ScBiSbInO6 (R3)

This crystal was built from ScBi2InO6 (R3) by replacing 50% of the Bi by Sb in an ordered pattern.

PBEsol: plane-wave DFT (our DFT code), gave the structure
HSE06: hybrid DFT (VASP), at the PBEsol geometry
MACE-MPA-0: machine-learned potential, relaxed for itself

Computing times, on virtual CPUs of a shared Intel Xeon server
Method | k-points | One run
PBEsol (our DFT code) | 6×6×6 | 2.2 min on 1 CPU
HLE17 (VASP) | 6×6×6 | not given
r2SCAN (our DFT code) | 6×6×6 | 2.3 min on 1 CPU
HSE06 (VASP) | 3×3×3 | not given
HSEsol (VASP) | 3×3×3 | not given
MACE-MPA-0 | n/a | under 1 s on 1 CPU
One run is the wall time to compute the 10-atom cell from scratch, at fixed geometry with those k-points, plus any analysis of its bands, orbitals and charges, which differs between methods.

Spin-orbit coupling is left out of the properties listed below, though the crystal holds Bi and Sb.

{"space_group": "R3 (No. 146, hexagonal axes)", "abc_angstrom": [5.797, 5.797, 14.608], "angles": [90, 90, 120], "sites": [["O", "9b", 0.1057, 0.3569, 0.2756], ["O", "9b", 0.2919, 0.2263, 0.1081], ["Sc", "3a", 0, 0, 0.2193], ["In", "3a", 0, 0, 0.715], ["Sb", "3a", 0, 0, 0.0117], ["Bi", "3a", 0, 0, 0.5035]]}

At 0 K, PBEsol finds no imaginary vibration at the zone centre. Its PBEsol energy of mixing from ScBi2InO6 and ScSb2InO6 in the R3 structure is +9 meV/atom.

Property | Method and value
Band gap (eV) | PBEsol gives 2.72, HSE06 gives 3.91
Formation energy (eV/atom) | PBEsol gives −1.914, MACE-MPA-0 gives −2.030
Volume per atom (Å³) | PBEsol gives 14.17, MACE-MPA-0 gives 15.21
Mean static permittivity | PBEsol gives 21.3
Bulk modulus (GPa) | PBEsol gives 62, MACE-MPA-0 gives 56
Harmonic-mean electron mass (m_e) | PBEsol gives 0.749

In PBEsol the gap is indirect; the valence edge is mainly O p. r2SCAN in our DFT code disagrees on the mean static permittivity, giving 13.4.